Crystal record: AgAuCu3Al5 (Cm)

AgAuCu3Al5 was built from Au2Cu3Al5 (C2/m; itself made from AlCu by substitution) by replacing 50% of the Au by Ag in an ordered pattern.

The geometry is from PBE (VASP, 500 eV cutoff) under symmetry constraints. Values from the machine-learned potential SevenNet-0 follow a separate relaxation.

Computing times, on virtual CPUs of a shared server
Method | k-points | One run
PBE (VASP) | 8×8×8 | 4.4 min on 8 CPUs
SevenNet-0 | n/a | under 1 s on 1 CPU
One run is the wall time to compute the 10-atom cell from scratch, at fixed geometry with those k-points, plus any analysis of its bands, orbitals and charges, which differs between methods.

The density of states is a broadened average over interpolated bands, and can be 20% or more from the value at the Fermi level itself. The k-mesh alone can make changes of about 3% in the density of states, so its trend here is hardly resolved.

data_AgAuCu3Al5
_symmetry_space_group_name_H-M 'Cm'
_symmetry_Int_Tables_number 8
_cell_length_a 12.373
_cell_length_b 4.179
_cell_length_c 7.342
_cell_angle_alpha 90
_cell_angle_beta 125.03
_cell_angle_gamma 90
loop_
_atom_site_label
_atom_site_fract_x
_atom_site_fract_y
_atom_site_fract_z
Al1 0.499 0 0.5004
Al2 0.1551 0 0.8495
Al3 0.8439 0 0.1487
Al4 0.3827 0 0.7875
Al5 0.6183 0 0.2126
Cu1 0.9994 0 0.0033
Cu2 0.2555 0 0.2468
Cu3 0.7419 0 0.7494
Ag1 0.1207 0 0.4477
Au1 0.8834 0 0.5541

At 0 K, SevenNet-0 finds no imaginary vibration in a supercell of 80 atoms.

Property | PBE | SevenNet-0
Formation energy (eV/atom) | −0.191 | −0.220
Volume per atom (Å³) | 15.54 | 15.48
Bulk modulus (GPa) | n/a | 110
Density of states within 0.4 eV of E_F (states/eV per atom) | 0.23 | n/a

It has no band gap in PBE. The force field EAM has no result, as it relaxes the crystal to another structure.